Relaxed structures: Sr3V2O7

In Sr3V2O7, every Sr atom was replaced by Ca, Ba or Pb. Each began in the structure of Sr3V2O7, and the atoms and the lattice relaxed within its symmetry.

Ca3V2O7 (I4/mmm), spin-polarized, unstable to distortion according to a learned potential, relaxed in r2SCAN (VASP):
{"group": "I4/mmm", "cell": {"a": 3.779, "c": 19.318}, "sites": [["Ca", "2a", 0, 0, 0], ["Ca", "4e", 0, 0, 0.1847], ["O", "2b", 0, 0, 0.5], ["O", "4e", 0, 0, 0.3021], ["O", "8g", 0, 0.5, 0.0973], ["V", "4e", 0, 0, 0.4016]]}

Ca3V2O7 (I4/mmm), spin-polarized, unstable to distortion according to a learned potential, relaxed in PBEsol (VASP) (doubtful):
{"group": "I4/mmm", "cell": {"a": 3.733, "c": 19.346}, "sites": [["Ca", "2a", 0, 0, 0], ["Ca", "4e", 0, 0, 0.186], ["O", "2b", 0, 0, 0.5], ["O", "4e", 0, 0, 0.3017], ["O", "8g", 0, 0.5, 0.0974], ["V", "4e", 0, 0, 0.4022]]}

Ba3V2O7 (I4/mmm), spin-polarized, relaxed in r2SCAN (VASP):
{"group": "I4/mmm", "cell": {"a": 3.963, "c": 21.07}, "sites": [["Ba", "2a", 0, 0, 0], ["Ba", "4e", 0, 0, 0.1825], ["O", "2b", 0, 0, 0.5], ["O", "4e", 0, 0, 0.3157], ["O", "8g", 0, 0.5, 0.0934], ["V", "4e", 0, 0, 0.4068]]}

Ba3V2O7 (I4/mmm), spin-polarized, relaxed in PBEsol (VASP) (doubtful):
{"group": "I4/mmm", "cell": {"a": 3.904, "c": 20.993}, "sites": [["Ba", "2a", 0, 0, 0], ["Ba", "4e", 0, 0, 0.1832], ["O", "2b", 0, 0, 0.5], ["O", "4e", 0, 0, 0.3146], ["O", "8g", 0, 0.5, 0.0936], ["V", "4e", 0, 0, 0.4069]]}

Pb3V2O7 (I4/mmm), spin-polarized, unstable to distortion according to a learned potential, relaxed in r2SCAN (VASP):
{"group": "I4/mmm", "cell": {"a": 3.876, "c": 20.556}, "sites": [["O", "2b", 0, 0, 0.5], ["O", "4e", 0, 0, 0.3121], ["O", "8g", 0, 0.5, 0.0947], ["Pb", "2a", 0, 0, 0], ["Pb", "4e", 0, 0, 0.1846], ["V", "4e", 0, 0, 0.4055]]}

Pb3V2O7 (I4/mmm), spin-polarized, unstable to distortion according to a learned potential, relaxed in PBEsol (VASP) (doubtful):
{"group": "I4/mmm", "cell": {"a": 3.815, "c": 20.623}, "sites": [["O", "2b", 0, 0, 0.5], ["O", "4e", 0, 0, 0.3103], ["O", "8g", 0, 0.5, 0.0944], ["Pb", "2a", 0, 0, 0], ["Pb", "4e", 0, 0, 0.1874], ["V", "4e", 0, 0, 0.4063]]}

Ca3V2O7 (I4/mmm), held on the lattice of Sr3V2O7, spin-polarized, relaxed in r2SCAN (VASP):
{"group": "I4/mmm", "cell": {"a": 3.85, "c": 20.148}, "sites": [["Ca", "2a", 0, 0, 0], ["Ca", "4e", 0, 0, 0.1849], ["O", "2b", 0, 0, 0.5], ["O", "4e", 0, 0, 0.3044], ["O", "8g", 0, 0.5, 0.0972], ["V", "4e", 0, 0, 0.4022]]}

Ca3V2O7 (I4/mmm), held on the lattice of Sr3V2O7, spin-polarized, relaxed in PBEsol (VASP) (doubtful):
{"group": "I4/mmm", "cell": {"a": 3.799, "c": 20.16}, "sites": [["Ca", "2a", 0, 0, 0], ["Ca", "4e", 0, 0, 0.1861], ["O", "2b", 0, 0, 0.5], ["O", "4e", 0, 0, 0.3042], ["O", "8g", 0, 0.5, 0.0967], ["V", "4e", 0, 0, 0.4033]]}
